Relaxed structures: TiO2

The amount of Ga in TiO2 was varied, by putting it in place of one Ti atom in cells of 48, 24 and 12 atoms. In each cell the atoms and the lattice relaxed.

Ga substituting for Ti in TiO2 (Pbcn), 6.25% Ga, relaxed in r2SCAN:
{"group": "C2", "cell": {"a": 13.364, "b": 11.03, "c": 9.076, "beta": 132.75}, "sites": [["Ga", "2a", 0, 0.7068, 0], ["O", "4c", 0.0839, 0.3166, 0.22], ["O", "4c", 0.084, 0.0648, 0.698], ["O", "4c", 0.0841, 0.3149, 0.7196], ["O", "4c", 0.0842, 0.5654, 0.6982], ["O", "4c", 0.0843, 0.8151, 0.72], ["O", "4c", 0.0843, 0.0666, 0.1982], ["O", "4c", 0.0851, 0.8179, 0.2229], ["O", "4c", 0.0853, 0.566, 0.2007], ["O", "4c", 0.1654, 0.4349, 0.0295], ["O", "4c", 0.1655, 0.1844, 0.5511], ["O", "4c", 0.1655, 0.4347, 0.5303], ["O", "4c", 0.1657, 0.1845, 0.0516], ["O", "4c", 0.1659, 0.9343, 0.0301], ["O", "4c", 0.1661, 0.9347, 0.5301], ["O", "4c", 0.1661, 0.6845, 0.5527], ["O", "4c", 0.1675, 0.6845, 0.0533], ["Ti", "2a", 0, 0.2142, 0], ["Ti", "2b", 0, 0.2114, 0.5], ["Ti", "2b", 0, 0.7121, 0.5], ["Ti", "4c", 0.001, 0.4626, 0.2481], ["Ti", "4c", 0.002, 0.9598, 0.2482], ["Ti", "4c", 0.2467, 0.7886, 0.4926], ["Ti", "4c", 0.2484, 0.0377, 0.7505], ["Ti", "4c", 0.249, 0.7865, 0.0024], ["Ti", "4c", 0.2491, 0.5388, 0.7496]]}

Ga substituting for Ti in TiO2 (Pbcn), 6.25% Ga, relaxed in PBEsol:
{"group": "C2", "cell": {"a": 13.338, "b": 10.993, "c": 9.066, "beta": 132.79}, "sites": [["Ga", "2a", 0, 0.7067, 0], ["O", "4c", 0.0836, 0.0647, 0.6975], ["O", "4c", 0.0838, 0.3164, 0.2203], ["O", "4c", 0.0839, 0.3149, 0.7197], ["O", "4c", 0.084, 0.5653, 0.6977], ["O", "4c", 0.0841, 0.0667, 0.1978], ["O", "4c", 0.0842, 0.8151, 0.72], ["O", "4c", 0.0852, 0.8182, 0.2232], ["O", "4c", 0.0857, 0.5656, 0.2012], ["O", "4c", 0.1655, 0.4349, 0.0293], ["O", "4c", 0.1656, 0.4347, 0.5302], ["O", "4c", 0.1656, 0.1844, 0.5516], ["O", "4c", 0.1658, 0.1847, 0.052], ["O", "4c", 0.166, 0.9344, 0.03], ["O", "4c", 0.1662, 0.9348, 0.5299], ["O", "4c", 0.1663, 0.6846, 0.5531], ["O", "4c", 0.1682, 0.6844, 0.0539], ["Ti", "2a", 0, 0.214, 0], ["Ti", "2b", 0, 0.2113, 0.5], ["Ti", "2b", 0, 0.7119, 0.5], ["Ti", "4c", 0.0009, 0.4623, 0.2482], ["Ti", "4c", 0.002, 0.9595, 0.248], ["Ti", "4c", 0.2469, 0.7888, 0.4929], ["Ti", "4c", 0.248, 0.0376, 0.7501], ["Ti", "4c", 0.2491, 0.7869, 0.0021], ["Ti", "4c", 0.2491, 0.5391, 0.7495]]}

Ga substituting for Ti in TiO2 (Pbcn), 12.5% Ga, spin-polarized, relaxed in r2SCAN:
24
Lattice="-4.513 0 -4.8911 4.5502 0 -4.9256 4.5316 -5.5268 -0.0173" pbc="T T T"
Ti 2.305 -3.729 -8.618
Ti 0.033 -0.952 -8.59
O 5.601 -4.866 -7.778
O 1.26 -2.095 -7.763
O 3.326 -3.405 -6.975
O -0.995 -0.632 -6.962
Ti 4.531 -4.562 -6.142
Ti 2.289 -1.81 -6.144
O 1.252 -3.405 -5.313
O 5.767 -3.42 -5.322
O 1.039 -0.66 -5.333
O -3.49 -0.632 -5.291
O 3.501 -4.868 -4.521
O 8.04 -4.866 -4.545
O -1.216 -2.108 -4.48
O 3.318 -2.095 -4.525
Ti 2.273 -3.729 -3.67
Ti 0.014 -0.998 -3.681
O 5.59 -4.868 -2.876
O 1.244 -2.108 -2.882
O 3.324 -3.42 -2.075
O -1.011 -0.66 -2.03
Ti 4.56 -4.562 -1.256
Ga 2.27 -1.873 -1.236

Ga substituting for Ti in TiO2 (Pbcn), 12.5% Ga, spin-polarized, relaxed in PBEsol:
24
Lattice="-4.5273 0 -4.8933 4.5365 0 -4.902 4.5319 -5.5028 -0.0043" pbc="T T T"
Ti 2.262 -3.708 -8.593
Ti 0.008 -0.938 -8.571
O 5.575 -4.841 -7.75
O 1.245 -2.09 -7.749
O -1.003 -0.623 -6.953
O 3.3 -3.392 -6.95
Ti 4.504 -4.563 -6.138
Ti 2.272 -1.798 -6.124
O 1.244 -3.392 -5.298
O 5.755 -3.417 -5.296
O 1.033 -0.659 -5.309
O -3.518 -0.623 -5.286
O 3.498 -4.848 -4.5
O 8.032 -4.841 -4.507
O -1.23 -2.096 -4.468
O 3.299 -2.09 -4.499
Ti 2.281 -3.708 -3.655
Ti 0.003 -0.982 -3.673
O 5.573 -4.848 -2.855
O 1.237 -2.096 -2.878
O 3.316 -3.417 -2.059
O -1.026 -0.659 -2.038
Ti 4.567 -4.563 -1.217
Ga 2.267 -1.844 -1.227

Ga substituting for Ti in TiO2 (Pbcn), 25% Ga, spin-polarized, relaxed in r2SCAN:
12
Lattice="-4.5102 0 0.053 0.0569 0 -4.9055 0 -5.5861 0" pbc="T T T"
O -0.999 -4.909 -4.49
O -1.18 -2.106 -4.457
Ti -2.212 -3.778 -3.653
Ti 0.043 -1.002 -3.679
O -3.426 -4.909 -2.815
O -3.245 -2.106 -2.848
O -1.187 -3.439 -2.04
O -0.931 -0.664 -1.968
Ti 0.014 -4.581 -1.226
Ga -2.241 -1.921 -1.2
O -3.294 -3.439 -0.36
O -3.55 -0.664 -0.432

Ga substituting for Ti in TiO2 (Pbcn), 25% Ga, spin-polarized, relaxed in PBEsol:
12
Lattice="-4.5144 0 0.0357 0.0383 0 -4.8978 0 -5.5493 0" pbc="T T T"
O -1.011 -4.882 -4.49
O -1.2 -2.1 -4.452
Ti -2.228 -3.753 -3.655
Ti 0.029 -0.987 -3.673
O -3.257 -2.1 -2.859
O -3.446 -4.882 -2.821
O -1.198 -3.423 -2.047
O -0.956 -0.646 -2.001
Ti 0.01 -4.569 -1.224
Ga -2.248 -1.885 -1.207
O -3.298 -3.423 -0.367
O -3.539 -0.646 -0.412
